Relaxed structures: Rb2PtC2

In Rb2PtC2, every C atom was replaced by Si or Ge. Each began in the structure of Rb2PtC2, and the atoms and the lattice relaxed within its symmetry.

Rb2PtC2 (P-3m1), relaxed in LAK (VASP):
{"group": "P-3m1", "cell": {"a": 5.434, "c": 5.236}, "sites": [["C", "2c", 0, 0, 0.3788], ["Pt", "1a", 0, 0, 0], ["Rb", "2d", "1/3", "2/3", 0.2883]]}

Rb2PtSi2 (P-3m1), unstable to distortion according to a learned potential, relaxed in PBE (VASP):
{"group": "P-3m1", "cell": {"a": 6.028, "c": 6.656}, "sites": [["Pt", "1a", 0, 0, 0], ["Rb", "2d", "1/3", "2/3", 0.2213], ["Si", "2c", 0, 0, 0.3407]]}

Rb2PtSi2 (P-3m1), unstable to distortion according to a learned potential, relaxed in LAK (VASP):
{"group": "P-3m1", "cell": {"a": 5.98, "c": 6.624}, "sites": [["Pt", "1a", 0, 0, 0], ["Rb", "2d", "1/3", "2/3", 0.2195], ["Si", "2c", 0, 0, 0.3421]]}

Rb2PtGe2 (P-3m1), unstable to distortion according to a learned potential, relaxed in PBE (VASP):
{"group": "P-3m1", "cell": {"a": 6.054, "c": 6.878}, "sites": [["Ge", "2c", 0, 0, 0.3393], ["Pt", "1a", 0, 0, 0], ["Rb", "2d", "1/3", "2/3", 0.2112]]}

Rb2PtGe2 (P-3m1), unstable to distortion according to a learned potential, relaxed in LDA (GPAW):
{"group": "P-3m1", "cell": {"a": 5.746, "c": 6.752}, "sites": [["Ge", "2c", 0, 0, 0.3388], ["Pt", "1a", 0, 0, 0], ["Rb", "2d", "1/3", "2/3", 0.1965]]}

Rb2PtGe2 (P-3m1), unstable to distortion according to a learned potential, relaxed in LAK (VASP):
{"group": "P-3m1", "cell": {"a": 6.053, "c": 6.862}, "sites": [["Ge", "2c", 0, 0, 0.3392], ["Pt", "1a", 0, 0, 0], ["Rb", "2d", "1/3", "2/3", 0.2066]]}
